Relaxed structures: MgBeZn2Te4

In MgBeZn2Te4, one Zn atom in 8 (site 1 of 2) was replaced by Al, Ga or Sb. All runs used one cell of 32 atoms, in which the atoms and the lattice relaxed.

MgBeZn2Te4 (P3m1), relaxed in r2SCAN+D3(BJ)-ATM:
{"group": "P3m1", "cell": {"a": 4.262, "c": 14.205}, "sites": [["Be", "1c", "2/3", "1/3", 0.7423], ["Mg", "1a", 0, 0, 0.9913], ["Te", "1a", 0, 0, 0.3199], ["Te", "1a", 0, 0, 0.7947], ["Te", "1c", "2/3", "1/3", 0.071], ["Te", "1c", "2/3", "1/3", 0.57], ["Zn", "1a", 0, 0, 0.5049], ["Zn", "1c", "2/3", "1/3", 0.2558]]}

Al substituting for Zn (site 1 of 2) in MgBeZn2Te4 (P3m1), 1 in 8, spin-polarized, relaxed in r2SCAN:
{"group": "P3m1", "cell": {"a": 8.614, "c": 14.217}, "sites": [["Al", "1a", 0, 0, 0.5104], ["Be", "1c", "2/3", "1/3", 0.744], ["Be", "3d", 0.1667, 0.3335, 0.7439], ["Mg", "1a", 0, 0, 0.9909], ["Mg", "3d", 0.0018, 0.5009, 0.9915], ["Te", "1a", 0, 0, 0.3222], ["Te", "1a", 0, 0, 0.7933], ["Te", "1c", "2/3", "1/3", 0.0678], ["Te", "1c", "2/3", "1/3", 0.5714], ["Te", "3d", 0.0007, 0.5004, 0.794], ["Te", "3d", 0.1661, 0.3322, 0.0711], ["Te", "3d", 0.1691, 0.3382, 0.5696], ["Te", "3d", 0.5011, 0.0023, 0.3185], ["Zn", "1c", "2/3", "1/3", 0.2526], ["Zn", "3d", 0.1681, 0.3362, 0.2569], ["Zn", "3d", 0.503, 0.0059, 0.5035]]}

Al substituting for Zn (site 1 of 2) in MgBeZn2Te4 (P3m1), 1 in 8, spin-polarized, relaxed in PBEsol:
{"group": "P3m1", "cell": {"a": 8.538, "c": 14.137}, "sites": [["Al", "1a", 0, 0, 0.5111], ["Be", "1c", "2/3", "1/3", 0.7448], ["Be", "3d", 0.167, 0.3339, 0.7441], ["Mg", "1a", 0, 0, 0.9891], ["Mg", "3d", 0.0024, 0.5012, 0.9905], ["Te", "1a", 0, 0, 0.3223], ["Te", "1a", 0, 0, 0.791], ["Te", "1c", "2/3", "1/3", 0.0684], ["Te", "1c", "2/3", "1/3", 0.5724], ["Te", "3d", 0.0006, 0.5003, 0.7926], ["Te", "3d", 0.1658, 0.3317, 0.0723], ["Te", "3d", 0.1701, 0.3403, 0.5703], ["Te", "3d", 0.5013, 0.0027, 0.3188], ["Zn", "1c", "2/3", "1/3", 0.2526], ["Zn", "3d", 0.168, 0.336, 0.2575], ["Zn", "3d", 0.5034, 0.0069, 0.5033]]}

Ga substituting for Zn (site 1 of 2) in MgBeZn2Te4 (P3m1), 1 in 8, spin-polarized, relaxed in r2SCAN:
{"group": "P3m1", "cell": {"a": 8.61, "c": 14.286}, "sites": [["Be", "1c", "2/3", "1/3", 0.7431], ["Be", "3d", 0.1688, 0.3377, 0.7438], ["Ga", "1a", 0, 0, 0.5108], ["Mg", "1a", 0, 0, 0.9897], ["Mg", "3d", 0.5004, 0.0008, 0.9921], ["Te", "1a", 0, 0, 0.3155], ["Te", "1a", 0, 0, 0.7925], ["Te", "1c", "2/3", "1/3", 0.0714], ["Te", "1c", "2/3", "1/3", 0.5699], ["Te", "3d", 0.0004, 0.5002, 0.3189], ["Te", "3d", 0.1664, 0.3329, 0.0694], ["Te", "3d", 0.1743, 0.3486, 0.5727], ["Te", "3d", 0.5005, 0.001, 0.7959], ["Zn", "1c", "2/3", "1/3", 0.2559], ["Zn", "3d", 0.1669, 0.3337, 0.2541], ["Zn", "3d", 0.5011, 0.0023, 0.5035]]}

Ga substituting for Zn (site 1 of 2) in MgBeZn2Te4 (P3m1), 1 in 8, spin-polarized, relaxed in PBEsol:
{"group": "P3m1", "cell": {"a": 8.531, "c": 14.194}, "sites": [["Be", "1c", "2/3", "1/3", 0.7436], ["Be", "3d", 0.1689, 0.3379, 0.7439], ["Ga", "1a", 0, 0, 0.5125], ["Mg", "1a", 0, 0, 0.9877], ["Mg", "3d", 0.5003, 0.0005, 0.9911], ["Te", "1a", 0, 0, 0.3176], ["Te", "1a", 0, 0, 0.7901], ["Te", "1c", "2/3", "1/3", 0.0722], ["Te", "1c", "2/3", "1/3", 0.5706], ["Te", "3d", 0.0003, 0.5001, 0.3191], ["Te", "3d", 0.1661, 0.3322, 0.0706], ["Te", "3d", 0.1747, 0.3495, 0.5729], ["Te", "3d", 0.5005, 0.0009, 0.7942], ["Zn", "1c", "2/3", "1/3", 0.2561], ["Zn", "3d", 0.1666, 0.3333, 0.2549], ["Zn", "3d", 0.5017, 0.0033, 0.5032]]}

Sb substituting for Zn (site 1 of 2) in MgBeZn2Te4 (P3m1), 1 in 8, spin-polarized, relaxed in r2SCAN:
{"group": "P3m1", "cell": {"a": 8.612, "c": 14.518}, "sites": [["Be", "1c", "2/3", "1/3", 0.7426], ["Be", "3d", 0.1686, 0.3373, 0.7495], ["Mg", "1a", 0, 0, 0.9943], ["Mg", "3d", 0.5036, 0.0072, 0.9912], ["Sb", "1a", 0, 0, 0.4805], ["Te", "1a", 0, 0, 0.2797], ["Te", "1a", 0, 0, 0.7984], ["Te", "1c", "2/3", "1/3", 0.0776], ["Te", "1c", "2/3", "1/3", 0.5708], ["Te", "3d", 0.002, 0.501, 0.3228], ["Te", "3d", 0.1699, 0.3398, 0.0659], ["Te", "3d", 0.1779, 0.3558, 0.5814], ["Te", "3d", 0.5022, 0.0045, 0.7985], ["Zn", "1c", "2/3", "1/3", 0.2607], ["Zn", "3d", 0.0005, 0.5002, 0.5077], ["Zn", "3d", 0.1736, 0.3472, 0.2482]]}

Sb substituting for Zn (site 1 of 2) in MgBeZn2Te4 (P3m1), 1 in 8, spin-polarized, relaxed in r2SCAN+D3(BJ)-ATM:
{"group": "P3m1", "cell": {"a": 8.561, "c": 14.466}, "sites": [["Be", "1c", "2/3", "1/3", 0.7425], ["Be", "3d", 0.1684, 0.3369, 0.7499], ["Mg", "1a", 0, 0, 0.9945], ["Mg", "3d", 0.504, 0.008, 0.9907], ["Sb", "1a", 0, 0, 0.4793], ["Te", "1a", 0, 0, 0.2783], ["Te", "1a", 0, 0, 0.7988], ["Te", "1c", "2/3", "1/3", 0.0783], ["Te", "1c", "2/3", "1/3", 0.5708], ["Te", "3d", 0.0021, 0.501, 0.3233], ["Te", "3d", 0.1702, 0.3404, 0.0658], ["Te", "3d", 0.1774, 0.3548, 0.5818], ["Te", "3d", 0.5023, 0.0046, 0.7983], ["Zn", "1c", "2/3", "1/3", 0.2612], ["Zn", "3d", 0.0007, 0.5003, 0.5077], ["Zn", "3d", 0.1739, 0.3479, 0.248]]}
